Relaxed structures: Pd2Si

Films of Pd2Si with (10-10) faces were cut to different thicknesses. Each has the bulk's composition, and bare surfaces. The in-plane lattice was held at the bulk's, and all atoms relaxed.

Pd2Si (P-62m), relaxed in LDA:
{"group": "P-62m", "cell": {"a": 6.415, "c": 3.424}, "sites": [["Pd", "3f", 0, 0.2654, 0], ["Pd", "3g", 0, 0.6069, 0.5], ["Si", "1b", 0, 0, 0.5], ["Si", "2c", "1/3", "2/3", 0]]}

The (10-10) surface of Pd2Si (P-62m), 5.6 Å film, relaxed in LDA:
9
Lattice="3.4241 0 0 0 6.4146 0 0 0 17.368" pbc="T T F"
Pd 1.712 4.764 6.637
Si 0 6.367 6.911
Pd 0 2.298 7.168
Pd 1.712 0.635 8.684
Si 1.712 3.072 8.684
Pd 0 4.715 8.684
Pd 0 2.298 10.2
Si 0 6.367 10.457
Pd 1.712 4.764 10.731

The (10-10) surface of Pd2Si (P-62m), 11.1 Å film, relaxed in LDA:
18
Lattice="3.4241 0 0 0 6.4146 0 0 0 22.9232" pbc="T T F"
Pd 1.712 4.808 6.698
Si 0 0.017 6.921
Pd 0 2.39 7.128
Pd 1.712 0.663 8.587
Si 1.712 3.164 8.58
Pd 0 4.856 8.82
Pd 0 2.278 10.102
Si 0 6.365 10.592
Pd 1.712 4.326 10.94
Pd 1.712 1.119 11.983
Si 0 3.157 12.331
Pd 0 5.485 12.821
Pd 0 1.649 14.104
Pd 1.712 3.87 14.336
Si 1.712 6.371 14.343
Pd 0 5.597 15.795
Si 0 3.224 16.003
Pd 1.712 1.6 16.225

The (10-10) surface of Pd2Si (P-62m), 16.7 Å film, relaxed in LDA:
27
Lattice="3.4241 0 0 0 6.4146 0 0 0 28.4785" pbc="T T F"
Pd 1.712 4.835 6.694
Si 0 0.043 6.921
Pd 0 2.417 7.137
Pd 1.712 0.69 8.593
Si 1.712 3.188 8.595
Pd 0 4.877 8.81
Pd 0 2.293 10.113
Si 0 6.39 10.576
Pd 1.712 4.334 10.93
Pd 1.712 1.217 12.042
Si 0 3.158 12.376
Pd 0 5.521 12.77
Pd 0 1.661 14.239
Pd 1.712 3.845 14.239
Si 1.712 6.373 14.239
Pd 0 5.521 15.708
Si 0 3.158 16.102
Pd 1.712 1.217 16.436
Pd 1.712 4.334 17.548
Si 0 6.39 17.902
Pd 0 2.293 18.365
Pd 0 4.877 19.668
Pd 1.712 0.69 19.886
Si 1.712 3.188 19.884
Pd 0 2.417 21.341
Si 0 0.043 21.557
Pd 1.712 4.835 21.785

The (10-10) surface of Pd2Si (P-62m), 22.2 Å film, relaxed in LDA:
36
Lattice="3.4241 0 0 0 6.4146 0 0 0 34.0338" pbc="T T F"
Pd 1.712 4.845 6.692
Si 0 0.053 6.919
Pd 0 2.427 7.132
Pd 1.712 0.7 8.591
Si 1.712 3.198 8.589
Pd 0 4.888 8.808
Pd 0 2.307 10.109
Si 0 6.401 10.578
Pd 1.712 4.351 10.928
Pd 1.712 1.22 12.03
Si 0 3.171 12.37
Pd 0 5.53 12.777
Pd 0 1.671 14.218
Pd 1.712 3.857 14.248
Si 1.712 6.381 14.248
Pd 0 5.529 15.724
Si 0 3.172 16.083
Pd 1.712 1.237 16.41
Pd 1.712 4.444 17.624
Si 0 6.38 17.95
Pd 0 2.322 18.31
Pd 1.712 0.649 19.785
Si 1.712 3.174 19.786
Pd 0 4.878 19.816
Pd 0 2.323 21.257
Si 0 6.378 21.664
Pd 1.712 4.427 22.004
Pd 1.712 1.144 23.106
Si 0 3.194 23.456
Pd 0 5.514 23.925
Pd 0 1.68 25.225
Pd 1.712 3.908 25.443
Si 1.712 6.406 25.444
Pd 0 5.634 26.902
Si 0 3.26 27.115
Pd 1.712 1.638 27.342
